Relaxed structures: ScAl5N6

A uniaxial stress strained ScAl5N6 along [010]. Positive strain is tensile. Indices refer to the conventional cell of the ordered crystal (C2/m). On the cubic axes of the simpler crystal in which Al and Sc aren't told apart, [010] is of the type <110>. The atoms and the rest of the lattice relaxed, so that the only stress is the imposed one.

ScAl5N6 (C2/m), -2% uniaxial strain along [010], relaxed in PBEsol (VASP):
{"group": "C2/m", "cell": {"a": 5.084, "b": 8.598, "c": 5.08, "beta": 109.87}, "sites": [["Al", "2a", 0, 0, 0], ["Al", "4g", 0, 0.3324, 0], ["Al", "4h", 0, 0.1668, 0.5], ["N", "4i", 0.2407, 0, 0.7604], ["N", "8j", 0.2399, 0.1735, 0.244], ["Sc", "2d", 0, 0.5, 0.5]]}

ScAl5N6 (C2/m), -1% uniaxial strain along [010], relaxed in PBEsol (VASP):
{"group": "C2/m", "cell": {"a": 5.071, "b": 8.686, "c": 5.067, "beta": 109.62}, "sites": [["Al", "2a", 0, 0, 0], ["Al", "4g", 0, 0.3321, 0], ["Al", "4h", 0, 0.167, 0.5], ["N", "4i", 0.2404, 0, 0.7607], ["N", "8j", 0.2404, 0.1735, 0.2442], ["Sc", "2d", 0, 0.5, 0.5]]}

ScAl5N6 (C2/m), +1% uniaxial strain along [010], relaxed in PBEsol (VASP):
{"group": "C2/m", "cell": {"a": 5.045, "b": 8.861, "c": 5.042, "beta": 109.11}, "sites": [["Al", "2a", 0, 0, 0], ["Al", "4g", 0, 0.3314, 0], ["Al", "4h", 0, 0.1674, 0.5], ["N", "4i", 0.2399, 0, 0.7612], ["N", "8j", 0.2413, 0.1736, 0.2447], ["Sc", "2d", 0, 0.5, 0.5]]}

ScAl5N6 (C2/m), +2% uniaxial strain along [010], relaxed in PBEsol (VASP):
{"group": "C2/m", "cell": {"a": 5.033, "b": 8.949, "c": 5.03, "beta": 108.85}, "sites": [["Al", "2a", 0, 0, 0], ["Al", "4g", 0, 0.331, 0], ["Al", "4h", 0, 0.1676, 0.5], ["N", "4i", 0.2396, 0, 0.7614], ["N", "8j", 0.2418, 0.1736, 0.245], ["Sc", "2d", 0, 0.5, 0.5]]}

ScAl5N6 (C2/m), +2% uniaxial strain along [010], other dimensions held, relaxed in PBEsol (VASP):
{"group": "C2/m", "cell": {"a": 5.058, "b": 8.949, "c": 5.054, "beta": 109.37}, "sites": [["Al", "2a", 0, 0, 0], ["Al", "4g", 0, 0.3311, 0], ["Al", "4h", 0, 0.1676, 0.5], ["N", "4i", 0.2398, 0, 0.7613], ["N", "8j", 0.2416, 0.1737, 0.2449], ["Sc", "2d", 0, 0.5, 0.5]]}
